Trigonal Hg3Be4S3Te4 from first principles

This crystal was modelled from Cd3Zn4S3Te4 (R3m; itself made from ZnTe by substitution) by replacing Cd by Hg, then replacing Zn by Be.

r2SCAN: meta-GGA DFT (VASP), gave the structure
PBEsol: plane-wave DFT (VASP), relaxed for itself
PET-OMat-S: machine-learned potential, relaxed for itself

Computing times, on virtual CPUs of a shared Intel Xeon server
Method | k-points | One run
r2SCAN (VASP) | 10×10×10 | 9.2 min on 16 CPUs
PBEsol (VASP) | 10×10×10 | 2.1 min on 16 CPUs
PET-OMat-S | n/a | under 1 s on 1 CPU
One run is the wall time to compute the 14-atom cell from scratch, at fixed geometry with those k-points, plus any analysis of its bands, orbitals and charges, which differs between methods.

A machine-learned potential finds that this structure, once disturbed, distorts and gains at least 15 meV per atom. The formation energy's elemental references include the S8 molecule. The density of states is a broadened average over interpolated bands, and can be 20% or more from the value at the Fermi level itself.

data_Hg3Be4S3Te4
_symmetry_space_group_name_H-M 'R3m'
_symmetry_Int_Tables_number 160
_cell_length_a 4.022
_cell_length_b 4.022
_cell_length_c 71.902
_cell_angle_alpha 90
_cell_angle_beta 90
_cell_angle_gamma 120
loop_
_atom_site_label
_atom_site_fract_x
_atom_site_fract_y
_atom_site_fract_z
S1 0 0 0.0302
S2 0 0 0.4582
S3 0 0 0.3264
Be1 0 0 0.3551
Be2 0 0 0.0592
Be3 0 0 0.9399
Be4 0 0 0.6517
Hg1 0 0 0.7761
Hg2 0 0 0.4924
Hg3 0 0 0.2183
Te1 0 0 0.7375
Te2 0 0 0.1806
Te3 0 0 0.9063
Te4 0 0 0.618

Property | Method and value
Formation energy (eV/atom) | r2SCAN gives −0.347, PBEsol gives −0.272, PET-OMat-S gives −0.271
Volume per atom (Å³) | r2SCAN gives 23.99, PBEsol gives 23.32, PET-OMat-S gives 23.97
Density of states within 0.4 eV of E_F (states/eV per atom) | r2SCAN gives 0.08, PBEsol gives 0.14

It has no band gap in r2SCAN.

At 0 K, PET-OMat-S finds a vibration that is very soft or unstable.